Relaxed structures from a DFT study of interstitial P in HfO2 (Pca21)

They can include metastable forms and reference structures, such as a clean host or a free molecule. Learned potentials proposed many of the starting structures, and made any amorphous part.

A periodic cell (Hf32O64P, charge -3), relaxed in r2SCAN:
97
Lattice="10.4923 0 0 5.2462 -10.0601 0 5.2462 0 -10.1175" pbc="T T T"
Hf 10.933 -8.81 -9.955
Hf 8.07 -1.071 -10.043
P 13.453 -8.364 -9.431
O 9.782 -0.411 -9.174
O 19.874 -9.859 -8.921
O 11.873 -5.311 -8.926
O 17.126 -5.239 -8.894
O 14.479 -4.978 -8.904
O 9.255 -4.806 -8.88
O 12.106 -0.111 -8.863
O 6.597 -0.405 -8.728
O 11.236 -2.933 -8.36
O 16.33 -7.906 -8.254
O 8.503 -7.123 -8.26
O 5.89 -2.958 -8.278
O 13.838 -2.229 -8.333
O 8.559 -2.233 -8.243
O 11.014 -7.956 -8.003
Hf 18.253 -8.871 -7.617
Hf 10.287 -6.132 -7.589
Hf 12.965 -3.959 -7.634
Hf 7.664 -3.883 -7.616
Hf 10.415 -1.298 -7.567
Hf 5.066 -1.195 -7.606
Hf 15.504 -6.222 -7.496
Hf 12.781 -8.723 -7.206
O 13.537 -6.8 -7.165
O 9.07 -9.883 -6.38
O 14.327 -9.885 -6.443
O 9.064 -4.834 -6.353
O 11.736 -0.217 -6.37
O 6.45 -5.239 -6.34
O 11.673 -5.164 -6.345
O 14.403 -4.659 -6.285
O 6.388 -0.159 -6.222
O 12.381 -2.833 -5.875
O 7.225 -7.93 -5.806
O 9.826 -7.15 -5.753
O 7.168 -2.868 -5.778
O 4.57 -2.142 -5.753
O 9.777 -2.181 -5.736
O 15.233 -7.123 -5.558
O 12.42 -7.977 -5.278
Hf 15.934 -8.937 -5.131
Hf 8.037 -6.21 -5.088
Hf 13.406 -6.203 -5.078
Hf 8.025 -1.17 -5.077
Hf 13.302 -1.209 -5.118
Hf 10.578 -8.856 -4.96
Hf 5.419 -3.864 -5.036
Hf 10.69 -3.843 -5.038
O 9.24 -9.914 -3.863
O 14.523 -9.883 -3.887
O 9.289 -4.825 -3.85
O 6.717 -5.241 -3.801
O 11.971 -5.206 -3.83
O 14.599 -4.89 -3.77
O 6.638 -0.233 -3.767
O 11.902 -0.249 -3.832
O 16.415 -7.996 -3.412
O 8.627 -7.248 -3.38
O 3.335 -2.223 -3.352
O 5.973 -2.851 -3.284
O 8.594 -2.14 -3.273
O 11.211 -2.862 -3.241
O 11.116 -7.955 -3.112
O 13.864 -7.199 -3.106
Hf 7.671 -8.892 -2.622
Hf 12.926 -8.893 -2.552
Hf 10.361 -6.169 -2.589
Hf 7.689 -3.796 -2.581
Hf 13.012 -3.86 -2.503
Hf 5.066 -1.167 -2.549
Hf 10.329 -1.137 -2.529
Hf 5.191 -6.383 -2.42
O 9.072 -9.936 -1.448
O 14.28 -9.911 -1.372
O 9.122 -4.724 -1.36
O 6.857 -7.43 -1.349
O 11.73 -5.181 -1.306
O 6.418 -5.03 -1.334
O 3.833 -4.917 -1.265
O 6.426 -0.201 -1.262
O 1.216 -0.094 -1.267
O 9.857 -7.048 -0.866
O 4.462 -2.291 -0.896
O 12.414 -7.896 -0.701
O 1.921 -2.828 -0.7
O 7.174 -2.804 -0.738
O 9.831 -2.147 -0.732
O 4.561 -7.222 -0.532
Hf 7.99 -6.072 -0.225
Hf 5.373 -3.822 -0.05
Hf 10.622 -8.856 -0.005
Hf 13.269 -6.216 -0.011
Hf 10.688 -3.849 -0.019
Hf 8.071 -1.12 -0.034

A periodic cell (Hf32O64P, charge -1), relaxed in r2SCAN:
97
Lattice="10.4923 0 0 5.2462 -10.0601 0 5.2462 0 -10.1175" pbc="T T T"
Hf 13.186 -6.239 -10.11
Hf 18.556 -6.249 -10.099
Hf 10.671 -3.865 -10.075
Hf 15.907 -3.844 -10.09
Hf 8.025 -1.181 -10.087
O 6.337 -0.675 -9.183
O 11.005 -7.24 -9.038
O 19.571 -9.83 -8.937
O 11.798 -0.231 -8.876
O 14.448 -9.839 -8.767
O 17.164 -5.25 -8.848
O 12.007 -5.042 -8.847
O 9.27 -4.832 -8.836
O 14.563 -4.789 -8.85
O 16.392 -7.922 -8.281
O 13.839 -7.056 -8.329
O 11.22 -2.857 -8.265
O 8.584 -2.182 -8.294
O 13.839 -2.139 -8.317
O 8.512 -7.173 -8.21
O 5.919 -2.971 -8.18
P 11.251 -8.422 -7.844
Hf 18.164 -8.928 -7.616
Hf 15.628 -6.121 -7.639
Hf 7.685 -3.85 -7.573
Hf 13.017 -3.825 -7.573
Hf 10.343 -1.22 -7.581
Hf 5.098 -1.095 -7.644
Hf 10.24 -6.135 -7.454
Hf 13.584 -8.617 -7.168
O 6.622 -0.23 -6.355
O 11.799 -0.249 -6.358
O 9.112 -9.881 -6.332
O 6.465 -5.265 -6.287
O 11.74 -5.255 -6.293
O 14.385 -4.872 -6.312
O 9.061 -4.839 -6.285
O 14.55 -10.033 -6.166
O 14.948 -7.381 -5.967
O 7.185 -7.915 -5.759
O 9.813 -2.26 -5.765
O 4.582 -2.173 -5.77
O 7.198 -2.908 -5.731
O 12.455 -2.904 -5.73
O 9.807 -7.107 -5.559
O 12.549 -7.948 -5.432
Hf 10.708 -8.881 -5.085
Hf 13.348 -1.204 -5.076
Hf 16.025 -8.961 -5.021
Hf 8.027 -6.218 -4.993
Hf 13.296 -6.132 -4.984
Hf 10.683 -3.887 -5.013
Hf 5.444 -3.846 -5.048
Hf 8.051 -1.223 -5.019
O 11.939 -0.218 -3.856
O 9.317 -9.878 -3.806
O 14.551 -9.87 -3.751
O 6.667 -5.208 -3.759
O 9.291 -4.84 -3.754
O 14.549 -4.84 -3.785
O 6.676 -0.196 -3.792
O 11.922 -5.226 -3.748
O 5.979 -7.879 -3.313
O 13.83 -7.172 -3.269
O 11.172 -7.922 -3.151
O 8.551 -7.185 -3.185
O 5.958 -2.855 -3.246
O 11.212 -2.881 -3.227
O 3.34 -2.178 -3.225
O 8.569 -2.207 -3.245
Hf 7.73 -8.92 -2.552
Hf 12.958 -8.861 -2.531
Hf 5.06 -6.241 -2.51
Hf 10.298 -6.229 -2.475
Hf 7.698 -3.876 -2.494
Hf 12.954 -3.851 -2.476
Hf 5.094 -1.179 -2.518
Hf 10.307 -1.207 -2.531
O 1.225 -0.185 -1.414
O 14.304 -9.954 -1.294
O 6.458 -0.192 -1.273
O 9.094 -9.881 -1.245
O 6.406 -5.256 -1.227
O 11.686 -5.228 -1.235
O 3.829 -4.877 -1.24
O 9.028 -4.881 -1.238
O 4.372 -7.353 -0.931
O 7.16 -7.943 -0.82
O 9.755 -2.222 -0.754
O 12.36 -7.911 -0.669
O 9.751 -7.205 -0.672
O 1.931 -2.884 -0.698
O 7.138 -2.873 -0.73
O 4.552 -2.192 -0.712
Hf 5.395 -8.987 -0.097
Hf 10.628 -8.902 -0.001
Hf 7.997 -1.175 -0.013

A periodic cell (Hf32O64P, charge +1), relaxed in r2SCAN:
97
Lattice="10.4923 0 0 5.2462 -10.0601 0 5.2462 0 -10.1175" pbc="T T T"
Hf 8.051 -1.155 -10.077
Hf 13.238 -1.154 -10.1
O 19.671 -9.803 -8.886
O 11.86 -5.187 -8.885
O 17.122 -5.181 -8.87
O 9.232 -4.796 -8.867
O 14.512 -4.684 -8.889
O 6.414 -0.136 -8.876
O 14.528 -9.853 -8.792
O 11.86 -0.166 -8.838
O 11.05 -7.745 -8.63
O 13.804 -6.922 -8.372
O 8.463 -7.153 -8.291
O 11.197 -2.886 -8.309
O 5.956 -2.845 -8.268
O 8.555 -2.125 -8.28
O 13.763 -2.138 -8.281
O 16.259 -7.915 -8.208
P 11.584 -8.979 -7.711
Hf 15.625 -6.01 -7.662
Hf 18.179 -8.896 -7.563
Hf 10.237 -6.107 -7.594
Hf 12.946 -3.879 -7.596
Hf 7.695 -3.81 -7.557
Hf 10.37 -1.243 -7.553
Hf 4.977 -1.19 -7.533
Hf 13.958 -8.506 -7.26
O 9.034 -9.944 -6.295
O 6.474 -5.257 -6.327
O 11.71 -5.271 -6.339
O 9.088 -4.879 -6.341
O 14.354 -4.889 -6.344
O 11.764 -0.255 -6.301
O 14.542 -10.029 -6.156
O 6.519 -0.579 -6.169
O 15.009 -7.314 -5.884
O 9.805 -7.25 -5.841
O 12.41 -2.92 -5.766
O 4.494 -2.26 -5.764
O 9.787 -2.292 -5.807
O 7.174 -7.929 -5.726
O 7.231 -3.01 -5.677
O 12.544 -7.953 -5.645
Hf 10.72 -8.985 -5.151
Hf 8.07 -6.239 -5.054
Hf 13.274 -6.181 -5.014
Hf 5.439 -3.882 -5.041
Hf 10.676 -3.907 -5.047
Hf 8.056 -1.258 -5.008
Hf 13.29 -1.238 -5.031
Hf 16.021 -8.972 -4.948
O 9.325 -9.898 -3.801
O 6.657 -5.263 -3.799
O 11.917 -5.226 -3.781
O 9.293 -4.882 -3.81
O 14.526 -4.849 -3.806
O 11.938 -0.211 -3.768
O 14.551 -9.899 -3.734
O 6.689 -0.204 -3.749
O 11.198 -7.89 -3.274
O 8.589 -7.215 -3.254
O 13.844 -7.198 -3.261
O 5.957 -7.911 -3.21
O 5.945 -2.87 -3.24
O 11.204 -2.872 -3.246
O 3.34 -2.178 -3.204
O 8.594 -2.219 -3.208
Hf 12.919 -8.871 -2.559
Hf 7.743 -8.887 -2.517
Hf 5.07 -6.195 -2.544
Hf 10.33 -6.229 -2.526
Hf 7.686 -3.884 -2.538
Hf 12.945 -3.845 -2.51
Hf 5.093 -1.171 -2.523
Hf 10.316 -1.216 -2.507
O 14.282 -9.88 -1.286
O 6.435 -5.204 -1.283
O 11.7 -5.199 -1.264
O 3.838 -4.81 -1.272
O 9.073 -4.829 -1.291
O 1.216 -0.203 -1.273
O 6.445 -0.176 -1.25
O 9.083 -9.853 -1.226
O 7.121 -7.868 -0.785
O 4.456 -7.18 -0.791
O 12.363 -7.869 -0.702
O 9.756 -7.196 -0.719
O 1.916 -2.82 -0.701
O 7.139 -2.848 -0.729
O 4.52 -2.125 -0.668
O 9.769 -2.131 -0.683
Hf 5.29 -8.897 -0.214
Hf 7.99 -6.172 -0.065
Hf 10.65 -8.886 -0.013
Hf 13.255 -6.179 -0.017
Hf 5.41 -3.842 -0.016
Hf 10.659 -3.805 -0.017

A periodic cell (Hf32O64P, charge +3), relaxed in r2SCAN:
97
Lattice="10.4923 0 0 5.2462 -10.0601 0 5.2462 0 -10.1175" pbc="T T T"
Hf 15.929 -8.877 -10.062
Hf 10.652 -3.857 -10.105
Hf 15.89 -3.892 -10.101
Hf 13.258 -1.234 -10.071
P 10.757 -9.097 -9.095
O 11.84 -5.296 -8.86
O 17.125 -5.224 -8.854
O 14.493 -4.856 -8.856
O 9.225 -4.804 -8.862
O 14.582 -9.884 -8.772
O 6.692 -0.076 -8.796
O 12.018 -0.146 -8.816
O 19.985 -9.911 -8.626
O 16.45 -7.877 -8.26
O 8.61 -7.238 -8.342
O 13.784 -7.22 -8.307
O 5.951 -2.879 -8.311
O 11.212 -2.874 -8.322
O 13.836 -2.191 -8.262
O 8.542 -2.14 -8.298
O 11.162 -8.045 -8.009
Hf 15.557 -6.196 -7.576
Hf 10.253 -6.138 -7.585
Hf 7.695 -3.853 -7.611
Hf 12.934 -3.908 -7.591
Hf 18.167 -8.846 -7.48
Hf 10.347 -1.22 -7.549
Hf 13.139 -8.876 -7.406
Hf 5.074 -1.386 -7.343
O 9.098 -4.849 -6.353
O 11.717 -5.266 -6.332
O 6.483 -5.236 -6.339
O 14.335 -4.862 -6.328
O 6.476 -0.208 -6.307
O 11.666 -0.185 -6.301
O 9.038 -9.918 -6.236
O 14.369 -9.907 -6.19
O 9.763 -7.218 -5.811
O 15.01 -7.234 -5.783
O 12.393 -2.875 -5.805
O 7.108 -2.833 -5.819
O 9.761 -2.222 -5.783
O 7.136 -7.88 -5.722
O 12.45 -7.929 -5.673
O 4.496 -2.227 -5.651
Hf 10.655 -8.897 -5.076
Hf 8.063 -6.204 -5.061
Hf 5.444 -3.911 -5.071
Hf 10.674 -3.896 -5.088
Hf 15.915 -8.901 -5
Hf 13.281 -6.212 -5.032
Hf 8.038 -1.229 -5.019
Hf 13.227 -1.196 -5.002
O 9.366 -9.899 -3.757
O 6.636 -5.223 -3.817
O 11.887 -5.242 -3.788
O 9.268 -4.831 -3.809
O 14.461 -4.77 -3.839
O 6.672 -0.226 -3.786
O 11.988 -0.081 -3.817
O 14.624 -9.85 -3.63
O 11.175 -7.889 -3.263
O 8.618 -7.194 -3.301
O 11.213 -2.866 -3.326
O 8.565 -2.201 -3.251
O 13.878 -7.207 -3.161
O 5.944 -2.908 -3.241
O 3.297 -2.131 -3.171
O 5.966 -7.818 -3.132
Hf 7.919 -8.91 -2.568
Hf 5.039 -5.95 -2.575
Hf 12.813 -8.888 -2.54
Hf 10.327 -6.186 -2.524
Hf 7.705 -3.882 -2.517
Hf 12.912 -3.829 -2.524
Hf 10.31 -1.341 -2.492
Hf 5.104 -1.225 -2.499
Hf 5.264 -8.606 -1.371
O 1.242 -0.243 -1.357
O 6.462 -5.16 -1.283
O 11.7 -5.201 -1.265
O 9.079 -4.86 -1.271
O 3.831 -4.733 -1.297
O 9.105 -9.871 -1.211
O 14.209 -9.905 -1.206
O 6.422 -0.179 -1.24
O 7.188 -7.856 -0.844
O 12.398 -7.866 -0.727
O 9.787 -7.219 -0.721
O 4.552 -6.942 -0.706
O 1.87 -2.839 -0.72
O 7.143 -2.836 -0.727
O 4.53 -2.162 -0.676
O 9.755 -2.207 -0.718
Hf 8.029 -6.238 -0.022
Hf 13.246 -6.178 -0.012
Hf 2.818 -1.194 -0.016

A periodic cell (Hf32O64P, charge +5), relaxed in r2SCAN:
97
Lattice="10.4923 0 0 5.2462 -10.0601 0 5.2462 0 -10.1175" pbc="T T T"
Hf 10.674 -8.873 -10.066
Hf 13.163 -5.995 -10.101
Hf 10.66 -3.792 -10.112
P 13.872 -8.715 -9.95
Hf 13.459 -1.262 -10.04
Hf 16.618 -8.833 -9.941
O 12.653 -9.628 -9.174
O 14.951 -9.724 -9.092
O 15.077 -0.157 -8.889
O 11.874 -5.161 -8.812
O 17.181 -5.167 -8.829
O 14.512 -4.978 -8.848
O 9.288 -4.779 -8.823
O 17.683 -10.052 -8.748
O 13.813 -7.538 -8.705
O 8.646 -7.277 -8.468
O 6.077 -2.731 -8.497
O 11.236 -2.738 -8.361
O 13.908 -2.326 -8.282
O 8.574 -2.086 -8.333
O 11.224 -7.822 -8.246
O 16.616 -7.765 -8.188
Hf 10.249 -6.208 -7.576
Hf 15.612 -6.168 -7.551
Hf 7.706 -3.824 -7.581
Hf 12.878 -3.85 -7.509
Hf 10.315 -1.163 -7.549
Hf 5.069 -1.4 -7.374
Hf 18.309 -8.663 -7.234
Hf 12.896 -8.635 -7.199
O 14.24 -9.949 -6.374
O 6.399 -0.089 -6.435
O 6.402 -5.21 -6.299
O 11.617 -5.231 -6.296
O 9.001 -4.876 -6.286
O 14.3 -4.868 -6.31
O 11.602 -0.109 -6.313
O 9.005 -10.015 -6.248
O 14.638 -7.409 -6.129
O 9.46 -7.42 -5.975
O 6.965 -2.766 -5.92
O 9.693 -2.23 -5.876
O 12.305 -2.866 -5.786
O 12.129 -7.773 -5.598
O 17.421 -7.791 -5.617
O 4.41 -2.26 -5.633
Hf 15.759 -8.899 -5.062
Hf 7.976 -1.226 -5.087
Hf 10.516 -8.947 -5
Hf 7.986 -6.164 -4.965
Hf 13.224 -6.143 -5.004
Hf 5.368 -3.896 -4.983
Hf 10.57 -3.861 -5.037
Hf 13.172 -1.249 -4.974
O 6.562 -0.244 -3.859
O 14.427 -9.909 -3.82
O 11.817 -5.271 -3.769
O 6.614 -5.197 -3.751
O 9.259 -4.899 -3.766
O 14.449 -4.853 -3.788
O 11.77 -0.206 -3.826
O 9.174 -9.9 -3.7
O 13.861 -7.261 -3.372
O 8.55 -2.233 -3.362
O 8.568 -7.25 -3.255
O 11.179 -2.853 -3.302
O 11.133 -7.966 -3.219
O 5.893 -7.9 -3.211
O 5.931 -2.862 -3.206
O 3.277 -2.168 -3.161
Hf 7.586 -8.932 -2.652
Hf 12.939 -8.938 -2.609
Hf 12.88 -3.88 -2.554
Hf 10.336 -6.264 -2.548
Hf 5.036 -6.213 -2.503
Hf 7.702 -3.833 -2.494
Hf 5.079 -1.199 -2.501
Hf 10.271 -1.184 -2.53
O 9.084 -4.978 -1.266
O 3.838 -4.799 -1.274
O 1.104 -0.2 -1.256
O 6.483 -0.208 -1.251
O 14.287 -9.875 -1.233
O 11.65 -5.288 -1.242
O 6.445 -5.208 -1.242
O 8.794 -9.798 -1.121
O 12.561 -7.721 -0.926
O 12.346 -2.966 -0.786
O 9.752 -2.311 -0.847
O 7.367 -7.901 -0.684
O 4.644 -7.157 -0.712
O 7.18 -2.878 -0.697
O 4.489 -2.131 -0.72
O 9.754 -7.674 -0.546
Hf 13.354 -6.103 -0.002
Hf 10.649 -3.923 -0.008
Hf 2.715 -1.402 -0.016

A periodic cell (Hf32O64P, charge -2, atomic moments summing to 0.8 μB), relaxed in r2SCAN:
97
Lattice="10.4923 0 0 5.2462 -10.0601 0 5.2462 0 -10.1175" pbc="T T T"
Hf 13.103 -6.267 -10.061
Hf 18.555 -6.238 -10.111
Hf 15.894 -3.858 -10.083
Hf 10.676 -3.841 -10.074
Hf 8.011 -1.174 -10.094
O 11.141 -7.013 -9.25
O 6.387 -0.603 -9.125
O 19.586 -9.841 -8.925
O 17.166 -5.245 -8.854
O 9.258 -4.798 -8.858
O 11.811 -0.214 -8.865
O 14.453 -9.832 -8.773
O 12.045 -4.931 -8.847
O 14.576 -4.794 -8.826
O 16.411 -7.913 -8.295
O 8.525 -7.165 -8.273
O 13.831 -7.073 -8.313
O 11.221 -2.818 -8.255
O 8.579 -2.175 -8.289
O 13.85 -2.131 -8.312
O 5.931 -2.956 -8.183
P 11.161 -8.392 -7.768
Hf 18.184 -8.919 -7.623
Hf 15.624 -6.137 -7.641
Hf 7.692 -3.854 -7.577
Hf 10.328 -1.202 -7.578
Hf 5.121 -1.081 -7.622
Hf 10.299 -6.129 -7.533
Hf 13.046 -3.791 -7.546
Hf 13.478 -8.638 -7.18
O 11.781 -0.245 -6.352
O 9.089 -9.909 -6.321
O 6.471 -5.285 -6.3
O 11.749 -5.255 -6.299
O 14.389 -4.888 -6.303
O 9.082 -4.848 -6.297
O 6.624 -0.387 -6.254
O 14.509 -10.027 -6.173
O 14.929 -7.404 -5.984
O 7.18 -7.917 -5.777
O 9.815 -2.26 -5.759
O 4.558 -2.213 -5.778
O 7.222 -2.963 -5.706
O 12.444 -2.908 -5.71
O 9.814 -7.132 -5.587
O 12.553 -7.97 -5.422
Hf 10.725 -8.916 -5.103
Hf 5.456 -3.866 -5.052
Hf 13.343 -1.214 -5.062
Hf 16.004 -8.965 -5.033
Hf 8.059 -6.231 -5.016
Hf 13.287 -6.141 -4.993
Hf 10.674 -3.902 -5.016
Hf 8.057 -1.251 -4.993
O 9.328 -9.904 -3.81
O 6.671 -5.232 -3.768
O 11.922 -5.226 -3.753
O 9.293 -4.856 -3.751
O 14.549 -4.848 -3.79
O 11.934 -0.23 -3.85
O 14.563 -9.885 -3.748
O 6.696 -0.197 -3.746
O 5.973 -7.887 -3.333
O 13.833 -7.177 -3.294
O 5.953 -2.862 -3.255
O 8.558 -7.213 -3.215
O 11.201 -2.884 -3.22
O 3.337 -2.182 -3.212
O 8.576 -2.224 -3.212
O 11.174 -7.919 -3.147
Hf 7.728 -8.939 -2.573
Hf 12.967 -8.85 -2.51
Hf 5.059 -6.243 -2.523
Hf 10.278 -6.249 -2.456
Hf 7.694 -3.896 -2.486
Hf 12.941 -3.852 -2.478
Hf 5.106 -1.182 -2.508
Hf 10.309 -1.202 -2.502
O 1.226 -0.193 -1.382
O 14.293 -9.957 -1.285
O 9.089 -9.886 -1.254
O 3.821 -4.878 -1.256
O 6.447 -0.182 -1.251
O 6.385 -5.229 -1.243
O 11.674 -5.226 -1.238
O 9.009 -4.879 -1.222
O 14.827 -7.38 -0.974
O 7.18 -7.952 -0.882
O 12.34 -7.893 -0.679
O 9.725 -7.211 -0.663
O 1.926 -2.883 -0.694
O 7.132 -2.846 -0.747
O 4.551 -2.18 -0.704
O 9.764 -2.216 -0.723
Hf 5.434 -8.9 -0.046
Hf 10.622 -8.897 0
Hf 8.008 -1.163 -0.006

A periodic cell (Hf32O64P, atomic moments summing to 0.7 μB), relaxed in r2SCAN:
97
Lattice="10.4923 0 0 5.2462 -10.0601 0 5.2462 0 -10.1175" pbc="T T T"
Hf 13.286 -6.242 -10.095
Hf 18.543 -6.224 -10.065
Hf 15.916 -3.876 -10.114
Hf 10.7 -3.877 -10.042
P 11.002 -7.338 -9.062
O 19.782 -9.859 -8.95
O 14.532 -9.868 -8.875
O 12.143 -4.923 -8.91
O 11.904 -0.191 -8.889
O 6.64 -0.114 -8.923
O 17.179 -5.22 -8.834
O 14.632 -4.874 -8.82
O 9.255 -4.737 -8.763
O 16.42 -7.903 -8.309
O 13.768 -7.217 -8.263
O 5.952 -2.822 -8.326
O 11.199 -2.809 -8.264
O 8.547 -2.107 -8.258
O 13.833 -2.137 -8.345
O 8.511 -7.165 -8.198
Hf 18.172 -8.9 -7.609
Hf 15.588 -6.205 -7.564
Hf 7.655 -3.809 -7.586
Hf 10.335 -1.161 -7.592
Hf 5.083 -1.129 -7.634
Hf 13.013 -8.948 -7.532
O 11.177 -7.874 -7.473
Hf 13.02 -3.783 -7.532
Hf 10.137 -6.043 -7.278
O 9.116 -9.839 -6.38
O 6.502 -0.236 -6.353
O 11.732 -0.185 -6.366
O 14.361 -9.881 -6.339
O 6.421 -5.2 -6.303
O 11.689 -5.179 -6.285
O 14.317 -4.848 -6.289
O 8.97 -4.757 -6.201
O 7.168 -7.899 -5.776
O 15.053 -7.198 -5.763
O 7.124 -2.847 -5.764
O 4.516 -2.182 -5.848
O 12.399 -2.834 -5.723
O 9.804 -2.15 -5.738
O 12.557 -8.009 -5.515
O 9.74 -7.107 -5.536
Hf 10.703 -8.862 -5.097
Hf 15.915 -8.901 -5.075
Hf 8.028 -1.183 -5.07
Hf 13.314 -1.16 -5.077
Hf 7.96 -6.216 -4.957
Hf 13.306 -6.211 -5.006
Hf 5.394 -3.839 -5.046
Hf 10.67 -3.823 -4.98
O 11.882 -0.224 -3.869
O 9.305 -9.882 -3.849
O 14.511 -9.884 -3.842
O 6.626 -5.218 -3.751
O 11.914 -5.236 -3.762
O 14.535 -4.85 -3.757
O 6.638 -0.211 -3.816
O 9.275 -4.838 -3.737
O 5.949 -7.927 -3.284
O 5.95 -2.864 -3.254
O 3.336 -2.187 -3.257
O 8.573 -2.222 -3.285
O 11.156 -7.917 -3.202
O 8.538 -7.179 -3.181
O 13.824 -7.183 -3.206
O 11.221 -2.918 -3.194
Hf 7.743 -8.933 -2.601
Hf 12.911 -8.874 -2.58
Hf 10.294 -1.248 -2.633
Hf 5.086 -6.24 -2.511
Hf 10.312 -6.206 -2.505
Hf 7.687 -3.883 -2.5
Hf 12.987 -3.892 -2.481
Hf 5.087 -1.181 -2.538
O 14.279 -9.974 -1.395
O 1.323 -0.397 -1.412
O 9.116 -9.893 -1.296
O 6.46 -0.186 -1.292
O 6.449 -5.268 -1.226
O 11.712 -5.247 -1.244
O 3.86 -4.91 -1.206
O 9.075 -4.831 -1.229
O 7.206 -7.992 -0.889
O 4.517 -7.345 -0.809
O 7.146 -2.84 -0.765
O 12.43 -7.902 -0.701
O 9.794 -7.198 -0.686
O 1.972 -2.926 -0.663
O 4.56 -2.192 -0.705
O 9.814 -2.16 -0.731
Hf 5.397 -9.216 -0.309
Hf 10.67 -8.894 -0.025
Hf 2.841 -1.207 -0.016
Hf 8.009 -1.192 -0.037

A periodic cell (Hf32O64P, charge +2, atomic moments summing to 0.7 μB), relaxed in r2SCAN:
97
Lattice="10.4923 0 0 5.2462 -10.0601 0 5.2462 0 -10.1175" pbc="T T T"
Hf 8.064 -1.174 -10.087
O 19.679 -9.854 -8.869
O 11.817 -5.223 -8.897
O 17.12 -5.187 -8.88
O 9.222 -4.811 -8.868
O 14.497 -4.668 -8.907
O 14.563 -9.872 -8.813
O 6.406 -0.194 -8.835
O 11.869 -0.15 -8.846
O 11.055 -7.889 -8.457
O 8.463 -7.174 -8.297
O 13.746 -6.85 -8.319
O 5.936 -2.88 -8.279
O 11.177 -2.902 -8.322
O 13.711 -2.168 -8.289
O 8.551 -2.125 -8.285
O 16.189 -7.904 -8.195
Hf 15.623 -5.949 -7.663
P 11.805 -9.135 -7.642
Hf 18.183 -8.904 -7.552
Hf 10.244 -6.144 -7.599
Hf 12.907 -3.918 -7.6
Hf 7.707 -3.818 -7.568
Hf 4.896 -1.291 -7.585
Hf 10.374 -1.263 -7.548
Hf 14.137 -8.458 -7.321
O 9.056 -9.913 -6.317
O 11.703 -5.265 -6.345
O 6.477 -5.217 -6.325
O 9.082 -4.878 -6.344
O 14.355 -4.859 -6.343
O 6.473 -0.382 -6.332
O 11.752 -0.242 -6.292
O 14.509 -10.015 -6.158
O 15.038 -7.289 -5.858
O 9.802 -7.235 -5.818
O 12.407 -2.903 -5.78
O 9.783 -2.285 -5.804
O 4.506 -2.22 -5.766
O 7.178 -7.92 -5.727
O 12.52 -7.944 -5.687
O 7.187 -2.911 -5.73
Hf 10.678 -8.913 -5.068
Hf 8.06 -6.228 -5.049
Hf 13.274 -6.197 -5.031
Hf 5.433 -3.867 -5.033
Hf 10.678 -3.906 -5.048
Hf 8.077 -1.241 -5.01
Hf 13.286 -1.219 -5.035
Hf 16.026 -8.958 -4.919
O 9.311 -9.89 -3.791
O 6.656 -5.245 -3.806
O 11.915 -5.236 -3.793
O 9.289 -4.876 -3.812
O 14.526 -4.852 -3.808
O 6.681 -0.205 -3.812
O 14.558 -9.898 -3.725
O 11.943 -0.203 -3.748
O 11.196 -7.899 -3.253
O 13.843 -7.208 -3.26
O 5.967 -7.901 -3.192
O 8.587 -7.213 -3.244
O 5.951 -2.865 -3.249
O 11.201 -2.875 -3.243
O 3.339 -2.184 -3.228
O 8.595 -2.204 -3.228
Hf 12.938 -8.886 -2.563
Hf 7.733 -8.874 -2.482
Hf 5.068 -6.191 -2.537
Hf 10.325 -6.215 -2.523
Hf 7.689 -3.875 -2.538
Hf 12.947 -3.855 -2.527
Hf 5.08 -1.184 -2.533
Hf 10.329 -1.213 -2.491
O 14.29 -9.869 -1.272
O 6.449 -5.211 -1.292
O 11.708 -5.21 -1.275
O 3.839 -4.82 -1.279
O 9.086 -4.826 -1.3
O 6.455 -0.194 -1.28
O 9.092 -9.857 -1.23
O 1.214 -0.197 -1.241
O 7.122 -7.879 -0.72
O 12.373 -7.883 -0.705
O 4.484 -7.175 -0.75
O 9.755 -7.196 -0.706
O 7.133 -2.858 -0.734
O 1.913 -2.824 -0.714
O 4.513 -2.141 -0.692
O 9.76 -2.132 -0.681
Hf 5.294 -8.901 -0.145
Hf 7.996 -6.167 -0.06
Hf 10.661 -8.896 -0.045
Hf 13.259 -6.185 -0.021
Hf 5.398 -3.862 -0.027
Hf 10.66 -3.817 -0.047
Hf 7.976 -1.156 -0.001
